Crystal record: Sr2InPO6 (Fm-3m)

Sr2InPO6 was built from Sr2InVO6 (Fm-3m) by replacing V by P.

The geometry is from PBEsol (GPAW, 800 eV cutoff) under symmetry constraints. Single-point runs followed with the hybrid PBE0 (VASP) and r2SCAN (VASP). Values from the machine-learned potential SevenNet-0 follow a separate relaxation.

The formation energy's elemental references include orthorhombic P.

The crystal is cubic (Fm-3m). Its primitive cell in POSCAR format:
Sr2InPO6
1.0
0 3.8502 3.8502
3.8502 0 3.8502
3.8502 3.8502 0
O P Sr In
6 1 2 1
Direct
0.7252 0.2748 0.2748
0.2748 0.7252 0.7252
0.2748 0.7252 0.2748
0.7252 0.2748 0.7252
0.2748 0.2748 0.7252
0.7252 0.7252 0.2748
0.5 0.5 0.5
0.25 0.25 0.25
0.75 0.75 0.75
0 0 0

In has 6 O at 2.12 Å; P has 6 O at 1.73 Å.

At 0 K, PBEsol finds it unstable, with imaginary vibration at the zone centre (down to 104i cm⁻¹).

Property | Method and value
Band gap (eV) | PBEsol gives 1.44, PBE0 gives 3.99, r2SCAN gives 2.16
Formation energy (eV/atom) | PBEsol gives −2.362
Volume per atom (Å³) | PBEsol gives 11.42, SevenNet-0 gives 11.86
Bulk modulus (GPa) | PBEsol gives 176, SevenNet-0 gives 156
Harmonic-mean electron mass (m_e) | PBEsol gives 0.259, r2SCAN gives 0.281
Shear modulus (GPa) | PBEsol gives 98, SevenNet-0 gives 91
Highest TO phonon at Γ (cm⁻¹) | PBEsol gives 831, SevenNet-0 gives 867

In PBEsol the gap is direct; the valence edge is mainly O p; the conduction edge is mainly In s, P s and O s.

Computing times, on virtual CPUs of a shared server
Method | k-points | One run
PBEsol (GPAW) | 6×6×6 | 2.5 min on 2 CPUs
r2SCAN (VASP) | 6×6×6 | not given
PBE0 (VASP) | 3×3×3 | not given
SevenNet-0 | n/a | under 1 s on 1 CPU
One run is the wall time to compute the 10-atom cell from scratch, at fixed geometry with those k-points, plus any analysis of its bands, orbitals and charges, which differs between methods.